Computed properties of RbMoIn2F6 (Fm-3m)

This crystal was modelled from KMoTl2F6 (Fm-3m) by replacing Tl by In, then replacing K by Rb.

r2SCAN: meta-GGA DFT (VASP), gave the structure
PBE0@PBE: hybrid DFT (GPAW), at the r2SCAN geometry
PBE: plane-wave DFT (Quantum ESPRESSO), relaxed for itself

Computing times, on virtual CPUs of a shared server
Method | k-points | One run
r2SCAN (VASP) | 5×5×5 | not given
r2SCAN (GPAW) | 5×5×5 | 13 min on 8 CPUs
PBE (Quantum ESPRESSO) | 5×5×5 | not given
PBE0@PBE (GPAW) | 3×3×3 | 4.3 min on 4 CPUs
One run is the wall time to compute the 10-atom cell from scratch, at fixed geometry with those k-points, plus any analysis of its bands, orbitals and charges, which differs between methods.

A machine-learned potential finds that this structure, once disturbed, distorts and gains at least 83 meV per atom. The PBE0@PBE k-mesh misses a band edge, which was reached by a step of 0.61 eV along the r2SCAN bands. The spins were started parallel, and another order may lie lower.

The crystal is cubic (Fm-3m). Its primitive cell in POSCAR format:
RbMoIn2F6
1.0
0 4.636 4.636
4.636 0 4.636
4.636 4.636 0
F Rb Mo In
6 1 1 2
Direct
0.7793 0.2207 0.7793
0.2207 0.2207 0.7793
0.7793 0.7793 0.2207
0.7793 0.2207 0.2207
0.2207 0.7793 0.2207
0.2207 0.7793 0.7793
0.5 0.5 0.5
0 0 0
0.75 0.75 0.75
0.25 0.25 0.25

At 0 K, the machine-learned potential MACE-MPA-0 finds it unstable, with imaginary vibration at the zone centre (down to 108i cm⁻¹).

Method | Band gap (eV) | Formation energy (eV/atom) | Spin moment per atom (μB) | Volume per atom (Å³)
r2SCAN | 0.62 | −2.290 | 0.30 | 19.93
PBE0@PBE | 2.32 | n/a | 0.30 | n/a
PBE | 0.08 | −2.068 | 0.30 | 20.80

In r2SCAN the valence edge is mainly Mo d; the conduction edge is mainly In p. mBJ in the program VASP has no result, as it failed a test of convergence.